Relaxed structures: Pt3In

Biaxial strain was applied to Pt3In in the (001) plane. Positive strain is tensile. The atoms and the rest of the lattice relaxed, so that the only stress is the imposed one.

Pt3In (Pm-3m), -0.5% biaxial strain in the (001) plane, relaxed in PBEsol (our DFT code):
{"group": "P4/mmm", "cell": {"a": 3.973, "c": 4.017}, "sites": [["In", "1a", 0, 0, 0], ["Pt", "1c", 0.5, 0.5, 0], ["Pt", "2e", 0, 0.5, 0.5]]}

Pt3In (Pm-3m), -0.5% biaxial strain in the (001) plane, relaxed in LDA (GPAW):
{"group": "P4/mmm", "cell": {"a": 3.94, "c": 3.986}, "sites": [["In", "1a", 0, 0, 0], ["Pt", "1c", 0.5, 0.5, 0], ["Pt", "2e", 0, 0.5, 0.5]]}

Pt3In (Pm-3m), -0.5% biaxial strain in the (001) plane, relaxed in r2SCAN (our DFT code):
{"group": "P4/mmm", "cell": {"a": 3.994, "c": 4.039}, "sites": [["In", "1a", 0, 0, 0], ["Pt", "1c", 0.5, 0.5, 0], ["Pt", "2e", 0, 0.5, 0.5]]}

Pt3In (Pm-3m), -0.5% biaxial strain in the (001) plane, relaxed in vdW-DF-C09 (SIESTA):
{"group": "P4/mmm", "cell": {"a": 3.99, "c": 4.036}, "sites": [["In", "1a", 0, 0, 0], ["Pt", "1c", 0.5, 0.5, 0], ["Pt", "2e", 0, 0.5, 0.5]]}

Pt3In (Pm-3m), -1% biaxial strain in the (001) plane, relaxed in PBEsol (our DFT code):
{"group": "P4/mmm", "cell": {"a": 3.953, "c": 4.042}, "sites": [["In", "1a", 0, 0, 0], ["Pt", "1c", 0.5, 0.5, 0], ["Pt", "2e", 0, 0.5, 0.5]]}

Pt3In (Pm-3m), -1% biaxial strain in the (001) plane, relaxed in LDA (GPAW):
{"group": "P4/mmm", "cell": {"a": 3.921, "c": 4.011}, "sites": [["In", "1a", 0, 0, 0], ["Pt", "1c", 0.5, 0.5, 0], ["Pt", "2e", 0, 0.5, 0.5]]}

Pt3In (Pm-3m), -1% biaxial strain in the (001) plane, relaxed in r2SCAN (our DFT code):
{"group": "P4/mmm", "cell": {"a": 3.974, "c": 4.064}, "sites": [["In", "1a", 0, 0, 0], ["Pt", "1c", 0.5, 0.5, 0], ["Pt", "2e", 0, 0.5, 0.5]]}

Pt3In (Pm-3m), -1% biaxial strain in the (001) plane, relaxed in vdW-DF-C09 (SIESTA):
{"group": "P4/mmm", "cell": {"a": 3.97, "c": 4.061}, "sites": [["In", "1a", 0, 0, 0], ["Pt", "1c", 0.5, 0.5, 0], ["Pt", "2e", 0, 0.5, 0.5]]}

Pt3In (Pm-3m), -1.5% biaxial strain in the (001) plane, relaxed in PBEsol (our DFT code):
{"group": "P4/mmm", "cell": {"a": 3.933, "c": 4.067}, "sites": [["In", "1a", 0, 0, 0], ["Pt", "1c", 0.5, 0.5, 0], ["Pt", "2e", 0, 0.5, 0.5]]}

Pt3In (Pm-3m), -1.5% biaxial strain in the (001) plane, relaxed in LDA (GPAW):
{"group": "P4/mmm", "cell": {"a": 3.901, "c": 4.037}, "sites": [["In", "1a", 0, 0, 0], ["Pt", "1c", 0.5, 0.5, 0], ["Pt", "2e", 0, 0.5, 0.5]]}

Pt3In (Pm-3m), -1.5% biaxial strain in the (001) plane, relaxed in r2SCAN (our DFT code):
{"group": "P4/mmm", "cell": {"a": 3.954, "c": 4.089}, "sites": [["In", "1a", 0, 0, 0], ["Pt", "1c", 0.5, 0.5, 0], ["Pt", "2e", 0, 0.5, 0.5]]}

Pt3In (Pm-3m), -1.5% biaxial strain in the (001) plane, relaxed in vdW-DF-C09 (SIESTA):
{"group": "P4/mmm", "cell": {"a": 3.95, "c": 4.087}, "sites": [["In", "1a", 0, 0, 0], ["Pt", "1c", 0.5, 0.5, 0], ["Pt", "2e", 0, 0.5, 0.5]]}

Pt3In (Pm-3m), -1.5% biaxial strain in the (001) plane, other dimensions held, relaxed in PBEsol (our DFT code):
{"group": "P4/mmm", "cell": {"a": 3.933, "c": 3.993}, "sites": [["In", "1a", 0, 0, 0], ["Pt", "1c", 0.5, 0.5, 0], ["Pt", "2e", 0, 0.5, 0.5]]}

Pt3In (Pm-3m), -1.5% biaxial strain in the (001) plane, other dimensions held, relaxed in LDA (GPAW):
{"group": "P4/mmm", "cell": {"a": 3.901, "c": 3.96}, "sites": [["In", "1a", 0, 0, 0], ["Pt", "1c", 0.5, 0.5, 0], ["Pt", "2e", 0, 0.5, 0.5]]}

Pt3In (Pm-3m), -1.5% biaxial strain in the (001) plane, other dimensions held, relaxed in r2SCAN (our DFT code):
{"group": "P4/mmm", "cell": {"a": 3.954, "c": 4.014}, "sites": [["In", "1a", 0, 0, 0], ["Pt", "1c", 0.5, 0.5, 0], ["Pt", "2e", 0, 0.5, 0.5]]}

Pt3In (Pm-3m), -1.5% biaxial strain in the (001) plane, other dimensions held, relaxed in vdW-DF-C09 (SIESTA):
{"group": "P4/mmm", "cell": {"a": 3.95, "c": 4.01}, "sites": [["In", "1a", 0, 0, 0], ["Pt", "1c", 0.5, 0.5, 0], ["Pt", "2e", 0, 0.5, 0.5]]}
